Relaxed structures: W3MoS6Se2

A uniaxial stress strained W3MoS6Se2 along [11-20]. Positive strain is tensile. The atoms and the rest of the lattice relaxed, so that the only stress is the imposed one.

W3MoS6Se2 (P3m1), -1.5% uniaxial strain along [11-20], relaxed in PBE+D3(BJ) (GPAW):
{"group": "Cm", "cell": {"a": 5.528, "b": 3.134, "c": 24.575, "beta": 90.0}, "sites": [["Mo", "2a", 0.333, 0, 0.3761], ["S", "2a", 0.1652, 0.5, 0.8123], ["S", "2a", 0.1653, 0.5, 0.3127], ["S", "2a", 0.1653, 0.5, 0.9402], ["S", "2a", 0.1653, 0.5, 0.4397], ["S", "2a", 0.3348, 0, 0.5574], ["S", "2a", 0.3348, 0, 0.0583], ["Se", "2a", 0.3347, 0, 0.6917], ["Se", "2a", 0.3347, 0, 0.1926], ["W", "2a", 0.1669, 0.5, 0.6209], ["W", "2a", 0.1669, 0.5, 0.1218], ["W", "2a", 0.333, 0, 0.8762]]}

W3MoS6Se2 (P3m1), +1.5% uniaxial strain along [11-20], relaxed in PBE+D3(BJ) (GPAW):
{"group": "Cm", "cell": {"a": 5.495, "b": 3.23, "c": 24.474, "beta": 90.0}, "sites": [["Mo", "2a", 0.1663, 0.5, 0.3761], ["S", "2a", 0.1682, 0.5, 0.5578], ["S", "2a", 0.1683, 0.5, 0.0586], ["S", "2a", 0.3318, 0, 0.3129], ["S", "2a", 0.3318, 0, 0.8126], ["S", "2a", 0.3319, 0, 0.94], ["S", "2a", 0.3319, 0, 0.4395], ["Se", "2a", 0.1681, 0.5, 0.6914], ["Se", "2a", 0.1682, 0.5, 0.1923], ["W", "2a", 0.1663, 0.5, 0.8762], ["W", "2a", 0.3336, 0, 0.6209], ["W", "2a", 0.3336, 0, 0.1218]]}

W3MoS6Se2 (P3m1), +3% uniaxial strain along [11-20], relaxed in PBE+D3(BJ) (GPAW):
{"group": "Cm", "cell": {"a": 5.476, "b": 3.277, "c": 24.424, "beta": 90.01}, "sites": [["Mo", "2a", 0.1652, 0.5, 0.6238], ["S", "2a", 0.1707, 0.5, 0.4421], ["S", "2a", 0.1707, 0.5, 0.9413], ["S", "2a", 0.3295, 0, 0.0602], ["S", "2a", 0.3295, 0, 0.1873], ["S", "2a", 0.3296, 0, 0.5606], ["S", "2a", 0.3296, 0, 0.687], ["Se", "2a", 0.1704, 0.5, 0.3088], ["Se", "2a", 0.1704, 0.5, 0.8079], ["W", "2a", 0.1651, 0.5, 0.1238], ["W", "2a", 0.3347, 0, 0.3791], ["W", "2a", 0.3347, 0, 0.8782]]}

W3MoS6Se2 (P3m1), +3% uniaxial strain along [11-20], other dimensions held, relaxed in PBE+D3(BJ) (GPAW):
{"group": "Cm", "cell": {"a": 5.511, "b": 3.277, "c": 24.52, "beta": 90.0}, "sites": [["Mo", "2a", 0.1654, 0.5, 0.6238], ["S", "2a", 0.1699, 0.5, 0.4417], ["S", "2a", 0.1699, 0.5, 0.9409], ["S", "2a", 0.3302, 0, 0.1869], ["S", "2a", 0.3302, 0, 0.0605], ["S", "2a", 0.3303, 0, 0.6866], ["S", "2a", 0.3303, 0, 0.561], ["Se", "2a", 0.1697, 0.5, 0.3091], ["Se", "2a", 0.1697, 0.5, 0.8083], ["W", "2a", 0.1654, 0.5, 0.1238], ["W", "2a", 0.3344, 0, 0.3791], ["W", "2a", 0.3345, 0, 0.8782]]}
